Relaxed structures: LaAg8Zn4

One point defect at a time was put into LaAg8Zn4: Ag-on-Zn antisite; Ag interstitial; C interstitial. The perfect cell has 26 atoms. Its lattice was held, and the atoms relaxed.

LaAg8Zn4 (C2/m), relaxed in r2SCAN:
{"group": "C2/m", "cell": {"a": 10.755, "b": 9.408, "c": 5.211, "beta": 118.98}, "sites": [["Ag", "4g", 0, 0.3502, 0], ["Ag", "4h", 0, 0.2201, 0.5], ["Ag", "4i", 0.1497, 0.5, 0.6498], ["Ag", "4i", 0.2202, 0, 0.7199], ["La", "2a", 0, 0, 0], ["Zn", "4e", 0.25, 0.25, 0], ["Zn", "4f", 0.25, 0.25, 0.5]]}

LaAg8Zn4 (C2/m), relaxed in PBEsol:
{"group": "C2/m", "cell": {"a": 10.639, "b": 9.301, "c": 5.166, "beta": 119.05}, "sites": [["Ag", "4g", 0, 0.3505, 0], ["Ag", "4h", 0, 0.2195, 0.5], ["Ag", "4i", 0.1495, 0.5, 0.6493], ["Ag", "4i", 0.2194, 0, 0.7197], ["La", "2a", 0, 0, 0], ["Zn", "4e", 0.25, 0.25, 0], ["Zn", "4f", 0.25, 0.25, 0.5]]}

A neutral Ag-on-Zn antisite in LaAg8Zn4 (C2/m), 26-atom cell, relaxed in r2SCAN:
26
Lattice="4.7039 -4.7039 2.6055 4.7039 4.7039 -2.6055 4.7039 4.7039 7.8164" pbc="T T T"
La 0.009 0.003 0.009
Ag 4.745 2.613 -0.041
Ag 6.766 4.668 0.039
Ag 2.352 2.352 1.303
Zn 7.056 2.352 1.303
Ag 4.676 -1.399 2.587
Ag 7.346 0.036 2.567
Ag 4.732 1.399 2.624
Ag 9.366 2.091 2.646
Ag 7.987 4.708 2.633
Zn 7.041 2.363 3.922
Zn 7.056 7.056 3.908
Zn 11.718 2.321 3.953
Ag 6.09 0.041 5.216
La 9.399 -0.003 5.202
Ag 4.693 2.662 5.198
Ag 9.399 3.298 5.249
Ag 6.77 4.709 5.231
Ag 9.417 6.109 5.173
Zn 7.056 2.352 6.514
Zn 7.097 7.087 6.469
Ag 7.342 -0.005 7.797
Ag 9.418 2.042 7.829
Ag 8.022 4.663 7.812
Ag 10.829 4.699 7.789
Zn 7.071 2.341 9.105

A neutral Ag-on-Zn antisite in LaAg8Zn4 (C2/m), 26-atom cell, relaxed in PBEsol:
26
Lattice="4.6505 -4.6505 2.5828 4.6505 4.6505 -2.5828 4.6505 4.6505 7.7484" pbc="T T T"
La 0.016 0.01 0.012
Ag 4.69 2.59 -0.041
Ag 6.684 4.616 0.038
Ag 2.325 2.325 1.291
Zn 6.976 2.325 1.291
Ag 7.267 0.035 2.544
Ag 4.623 -1.381 2.566
Ag 4.678 1.381 2.6
Ag 9.261 2.061 2.624
Ag 7.896 4.656 2.609
Zn 6.959 2.336 3.885
Zn 11.589 2.298 3.912
Zn 6.976 6.976 3.874
Ag 9.309 6.038 5.13
Ag 6.017 0.039 5.17
La 9.285 -0.01 5.154
Ag 4.641 2.636 5.156
Ag 9.292 3.263 5.201
Ag 6.689 4.655 5.183
Zn 7.013 7.003 6.419
Zn 6.976 2.325 6.457
Ag 7.263 -0.004 7.731
Ag 7.935 4.611 7.744
Ag 10.705 4.645 7.723
Ag 9.311 2.015 7.758
Zn 6.992 2.314 9.028

A neutral Ag interstitial in LaAg8Zn4 (C2/m), 26-atom cell, relaxed in r2SCAN:
27
Lattice="4.7039 -4.7039 2.6055 4.7039 4.7039 -2.6055 4.7039 4.7039 7.8164" pbc="T T T"
La 4.903 4.546 -2.366
Zn 2.573 2.224 -1.224
Ag 5.023 2.533 0.004
Zn 2.641 2.213 1.301
Zn 7.405 2.194 1.267
Ag 8.456 4.495 2.258
Ag 5.035 1.208 2.45
Ag 2.367 -0.138 2.495
La 5.13 4.609 2.532
Ag 5.027 -1.589 2.643
Ag 7.609 -0.197 2.651
Ag 9.742 1.983 2.756
Zn 7.244 2.021 3.785
Zn 2.897 2.145 3.795
Ag 7.753 6.527 4.131
Ag 8.604 3.796 4.872
Ag 5.121 2.25 5.138
Ag 6.561 -0.225 5.409
Zn 10.834 3.163 5.435
Ag 10.154 5.92 5.357
Ag 6.232 4.679 5.477
Zn 7.347 2.256 6.517
Ag 9.712 2.347 7.662
Ag 8.234 4.7 7.692
Ag 8.149 -0.034 7.833
Ag 11.174 4.674 7.798
Zn 7.523 2.257 9.157

A neutral Ag interstitial in LaAg8Zn4 (C2/m), 26-atom cell, relaxed in PBEsol:
27
Lattice="4.6505 -4.6505 2.5828 4.6505 4.6505 -2.5828 4.6505 4.6505 7.7484" pbc="T T T"
La 4.842 4.483 -2.338
Ag 4.972 2.508 0.015
Zn 2.61 2.186 1.289
Zn 7.329 2.171 1.26
Ag 8.38 4.444 2.208
Ag 4.982 1.182 2.428
Ag 2.326 -0.133 2.468
La 5.088 4.554 2.528
Ag 4.979 -1.58 2.616
Ag 7.541 -0.2 2.629
Ag 9.63 1.952 2.744
Zn 7.163 1.98 3.762
Zn 2.869 2.123 3.767
Ag 7.646 6.444 4.071
Ag 8.479 3.782 4.798
Ag 5.066 2.225 5.102
Ag 10.028 5.866 5.316
Ag 6.489 -0.228 5.367
Zn 10.681 3.138 5.381
Ag 6.144 4.633 5.459
Zn 7.274 2.231 6.455
Zn 7.209 6.853 6.519
Ag 9.604 2.324 7.596
Ag 8.145 4.65 7.621
Ag 11.05 4.625 7.734
Ag 8.052 -0.04 7.773
Zn 7.443 2.233 9.075

A neutral C interstitial in LaAg8Zn4 (C2/m), 26-atom cell, relaxed in r2SCAN:
{"group": "C2/m", "cell": {"a": 10.755, "b": 9.408, "c": 10.422, "beta": 118.98}, "sites": [["Ag", "4g", 0, 0.2183, 0], ["Ag", "4h", 0, 0.2366, 0.5], ["Ag", "4i", 0.1479, 0.5, 0.0722], ["Ag", "4i", 0.1505, 0.5, 0.5776], ["Ag", "4i", 0.2172, 0, 0.1046], ["Ag", "4i", 0.2376, 0, 0.6214], ["Ag", "8j", 0.0038, 0.3508, 0.755], ["C", "2c", 0, 0, 0.5], ["La", "4i", 0.0001, 0, 0.2618], ["Zn", "4e", 0.25, 0.25, 0], ["Zn", "4f", 0.25, 0.25, 0.5], ["Zn", "8j", 0.2465, 0.2437, 0.248]]}

A neutral C interstitial in LaAg8Zn4 (C2/m), 26-atom cell, relaxed in PBEsol:
{"group": "C2/m", "cell": {"a": 10.639, "b": 9.301, "c": 10.331, "beta": 119.05}, "sites": [["Ag", "4g", 0, 0.2342, 0], ["Ag", "4h", 0, 0.2183, 0.5], ["Ag", "4i", 0.148, 0.5, 0.5724], ["Ag", "4i", 0.15, 0.5, 0.0768], ["Ag", "4i", 0.2173, 0, 0.6051], ["Ag", "4i", 0.235, 0, 0.1202], ["Ag", "8j", 0.0033, 0.351, 0.2543], ["C", "2a", 0, 0, 0], ["La", "4i", 0.0009, 0, 0.759], ["Zn", "4e", 0.25, 0.25, 0], ["Zn", "4f", 0.25, 0.25, 0.5], ["Zn", "8j", 0.2471, 0.2445, 0.7481]]}
